Relaxed structures: ZrAlN2

The amount of C in ZrAlN2 was varied, by putting it in place of one N atom in cells of 36, 16 and 8 atoms. In each cell the atoms and the lattice relaxed.

C substituting for N in ZrAlN2 (P-3m1), 5.56% C, relaxed in PBE (VASP):
{"group": "R3m", "cell": {"a": 9.097, "c": 16.143}, "sites": [["Al", "9b", 0.1105, 0.5552, 0.2221], ["Al", "9b", 0.1109, 0.5554, 0.8887], ["Al", "9b", 0.1111, 0.2221, 0.889], ["C", "3a", 0, 0, 0.1455], ["N", "3a", 0, 0, 0.4825], ["N", "3a", 0, 0, 0.8167], ["N", "9b", 0.222, 0.111, 0.2954], ["N", "9b", 0.2221, 0.1111, 0.9621], ["N", "9b", 0.2222, 0.1111, 0.628], ["N", "18c", 0.0028, 0.3335, 0.4829], ["Zr", "9b", 0.1105, 0.5552, 0.0555], ["Zr", "9b", 0.1106, 0.5553, 0.7229], ["Zr", "9b", 0.1108, 0.2216, 0.7224]]}

C substituting for N in ZrAlN2 (P-3m1), 12.5% C, relaxed in PBE (VASP):
{"group": "P3m1", "cell": {"a": 6.103, "c": 5.373}, "sites": [["Al", "1b", "1/3", "2/3", 0.0033], ["Al", "3d", 0.3331, 0.1665, 0.9983], ["C", "1c", "2/3", "1/3", 0.7697], ["N", "1a", 0, 0, 0.2155], ["N", "3d", 0.0016, 0.5008, 0.2228], ["N", "3d", 0.167, 0.334, 0.7804], ["Zr", "1b", "1/3", "2/3", 0.5047], ["Zr", "3d", 0.3341, 0.1671, 0.5009]]}

C substituting for N in ZrAlN2 (P-3m1), 25% C, relaxed in PBE (VASP):
8
Lattice="0 -2.6695 1.5412 0 2.6695 1.5412 -10.7477 0 0" pbc="T T T"
Zr -8.049 0 0
Al -5.352 0 0
Zr -2.646 0 0
Al -0.013 0 0
N -6.575 -0.89 1.541
C -1.257 -0.89 1.541
N -9.506 0.89 1.541
N -4.22 0.89 1.541
